Crystal record: IrPt3Ag4 (P-6m2)

This crystal was derived from CoAg (P-6m2; itself made from Pd by substitution) by replacing Co by Ir, then replacing 75% of the Ir by Pt in an ordered pattern.

PBE: plane-wave DFT (VASP), gave the structure
PET-OMat-S: machine-learned potential, relaxed for itself

Computing times, on virtual CPUs of a shared server
Method | k-points | One run
PBE (VASP) | 7×7×7 | 1.7 min on 1 CPU
PET-OMat-S | n/a | under 1 s on 1 CPU
One run is the wall time to compute the 8-atom cell from scratch, at fixed geometry with those k-points, plus any analysis of its bands, orbitals and charges, which differs between methods.

The density of states is a broadened average over interpolated bands, and can be 20% or more from the value at the Fermi level itself. The orbitals' densities at the program's own Fermi level add up to more than the PBE density of states. Two such values in three are over 10% too low, and some by half.

data_IrPt3Ag4
_symmetry_space_group_name_H-M 'P-6m2'
_symmetry_Int_Tables_number 187
_cell_length_a 5.589
_cell_length_b 5.589
_cell_length_c 4.826
_cell_angle_alpha 90
_cell_angle_beta 90
_cell_angle_gamma 120
loop_
_atom_site_label
_atom_site_fract_x
_atom_site_fract_y
_atom_site_fract_z
Pt1 0.5005 0.001 0
Ir1 0 0 0
Ag1 0.3309 0.1654 0.5
Ag2 0.3333 0.6667 0.5

At 0 K, PET-OMat-S finds no imaginary vibration in a supercell of 64 atoms. In PBE it is unstable against its elements.

Method | Formation energy (eV/atom) | Volume per atom (Å³) | Bulk modulus (GPa) | Density of states within 0.4 eV of E_F (states/eV per atom)
PBE | 0.090 | 16.32 | n/a | 0.68
PET-OMat-S | 0.075 | 16.27 | 168 | n/a

It has no band gap in PBE, and the states at the Fermi level are mainly Pt d and Ir d.